Relaxed structures: NaBiSeTe

In NaBiSeTe, every Na atom was replaced by K, Rb or Cs. Each began in the structure of NaBiSeTe, and the atoms and the lattice relaxed within its symmetry.

NaBiSeTe (R3m), relaxed in r2SCAN (VASP):
{"group": "R3m", "cell": {"a": 4.337, "c": 21.968}, "sites": [["Bi", "3a", 0, 0, 0.4854], ["Na", "3a", 0, 0, 0.0003], ["Se", "3a", 0, 0, 0.7434], ["Te", "3a", 0, 0, 0.2363]]}

NaBiSeTe (R3m), relaxed in LDA (GPAW):
{"group": "R3m", "cell": {"a": 4.252, "c": 21.413}, "sites": [["Bi", "3a", 0, 0, 0.4852], ["Na", "3a", 0, 0, 0.9999], ["Se", "3a", 0, 0, 0.7425], ["Te", "3a", 0, 0, 0.2377]]}

NaBiSeTe (R3m), relaxed in r2SCAN+D3(BJ) (GPAW):
{"group": "R3m", "cell": {"a": 4.306, "c": 21.7}, "sites": [["Bi", "3a", 0, 0, 0.5146], ["Na", "3a", 0, 0, 0.0001], ["Se", "3a", 0, 0, 0.2573], ["Te", "3a", 0, 0, 0.7626]]}

NaBiSeTe (R3m), relaxed in mBEEF (VASP):
{"group": "R3m", "cell": {"a": 4.321, "c": 22.003}, "sites": [["Bi", "3a", 0, 0, 0.4855], ["Na", "3a", 0, 0, 0.0014], ["Se", "3a", 0, 0, 0.7433], ["Te", "3a", 0, 0, 0.2352]]}

NaBiSeTe (R3m), relaxed in HSEsol (VASP):
{"group": "R3m", "cell": {"a": 4.282, "c": 21.849}, "sites": [["Bi", "3a", 0, 0, 0.4853], ["Na", "3a", 0, 0, 0.0002], ["Se", "3a", 0, 0, 0.7443], ["Te", "3a", 0, 0, 0.2356]]}

NaBiSeTe (R3m), relaxed in HSE06 (VASP):
{"group": "R3m", "cell": {"a": 4.323, "c": 22.092}, "sites": [["Bi", "3a", 0, 0, 0.4853], ["Na", "3a", 0, 0, 0.0005], ["Se", "3a", 0, 0, 0.7445], ["Te", "3a", 0, 0, 0.235]]}

KBiSeTe (R3m), relaxed in LDA (GPAW):
{"group": "R3m", "cell": {"a": 4.315, "c": 23.282}, "sites": [["Bi", "3a", 0, 0, 0.4857], ["K", "3a", 0, 0, 0.9984], ["Se", "3a", 0, 0, 0.7512], ["Te", "3a", 0, 0, 0.23]]}

KBiSeTe (R3m), relaxed in mBEEF (VASP):
{"group": "R3m", "cell": {"a": 4.429, "c": 24.038}, "sites": [["Bi", "3a", 0, 0, 0.4861], ["K", "3a", 0, 0, 0.9987], ["Se", "3a", 0, 0, 0.7535], ["Te", "3a", 0, 0, 0.2271]]}

KBiSeTe (R3m), relaxed in HSEsol (VASP):
{"group": "R3m", "cell": {"a": 4.356, "c": 23.78}, "sites": [["Bi", "3a", 0, 0, 0.4858], ["K", "3a", 0, 0, 0.9985], ["Se", "3a", 0, 0, 0.7531], ["Te", "3a", 0, 0, 0.228]]}

RbBiSeTe (R3m), relaxed in PBEsol (VASP):
{"group": "R3m", "cell": {"a": 4.401, "c": 24.648}, "sites": [["Bi", "3a", 0, 0, 0.5141], ["Rb", "3a", 0, 0, 0.0018], ["Se", "3a", 0, 0, 0.2442], ["Te", "3a", 0, 0, 0.7744]]}

RbBiSeTe (R3m), relaxed in LDA (GPAW):
{"group": "R3m", "cell": {"a": 4.347, "c": 24.222}, "sites": [["Bi", "3a", 0, 0, 0.5141], ["Rb", "3a", 0, 0, 0.002], ["Se", "3a", 0, 0, 0.2452], ["Te", "3a", 0, 0, 0.7734]]}

RbBiSeTe (R3m), relaxed in mBEEF (VASP):
{"group": "R3m", "cell": {"a": 4.469, "c": 24.946}, "sites": [["Bi", "3a", 0, 0, 0.4863], ["Rb", "3a", 0, 0, 0.9984], ["Se", "3a", 0, 0, 0.7569], ["Te", "3a", 0, 0, 0.2238]]}

RbBiSeTe (R3m), relaxed in HSEsol (VASP):
{"group": "R3m", "cell": {"a": 4.384, "c": 24.628}, "sites": [["Bi", "3a", 0, 0, 0.486], ["Rb", "3a", 0, 0, 0.9981], ["Se", "3a", 0, 0, 0.7562], ["Te", "3a", 0, 0, 0.2251]]}

RbBiSeTe (R3m), relaxed in HSE06 (VASP):
{"group": "R3m", "cell": {"a": 4.439, "c": 24.931}, "sites": [["Bi", "3a", 0, 0, 0.4861], ["Rb", "3a", 0, 0, 0.9982], ["Se", "3a", 0, 0, 0.7568], ["Te", "3a", 0, 0, 0.2243]]}

CsBiSeTe (R3m), relaxed in PBEsol (VASP):
{"group": "R3m", "cell": {"a": 4.428, "c": 25.658}, "sites": [["Bi", "3a", 0, 0, 0.5139], ["Cs", "3a", 0, 0, 0.0021], ["Se", "3a", 0, 0, 0.2411], ["Te", "3a", 0, 0, 0.7776]]}

CsBiSeTe (R3m), relaxed in LDA (GPAW):
{"group": "R3m", "cell": {"a": 4.371, "c": 25.32}, "sites": [["Bi", "3a", 0, 0, 0.5138], ["Cs", "3a", 0, 0, 0.0022], ["Se", "3a", 0, 0, 0.2418], ["Te", "3a", 0, 0, 0.7768]]}

CsBiSeTe (R3m), relaxed in r2SCAN+D3(BJ) (GPAW):
{"group": "R3m", "cell": {"a": 4.441, "c": 25.93}, "sites": [["Bi", "3a", 0, 0, 0.5137], ["Cs", "3a", 0, 0, 0.0023], ["Se", "3a", 0, 0, 0.2408], ["Te", "3a", 0, 0, 0.7779]]}

CsBiSeTe (R3m), relaxed in mBEEF (VASP):
{"group": "R3m", "cell": {"a": 4.507, "c": 26.107}, "sites": [["Bi", "3a", 0, 0, 0.4864], ["Cs", "3a", 0, 0, 0.9982], ["Se", "3a", 0, 0, 0.7606], ["Te", "3a", 0, 0, 0.2202]]}

CsBiSeTe (R3m), relaxed in HSEsol (VASP):
{"group": "R3m", "cell": {"a": 4.411, "c": 25.669}, "sites": [["Bi", "3a", 0, 0, 0.4863], ["Cs", "3a", 0, 0, 0.9978], ["Se", "3a", 0, 0, 0.7594], ["Te", "3a", 0, 0, 0.2219]]}

CsBiSeTe (R3m), relaxed in HSE06 (VASP):
{"group": "R3m", "cell": {"a": 4.471, "c": 25.973}, "sites": [["Bi", "3a", 0, 0, 0.4863], ["Cs", "3a", 0, 0, 0.998], ["Se", "3a", 0, 0, 0.7601], ["Te", "3a", 0, 0, 0.2211]]}
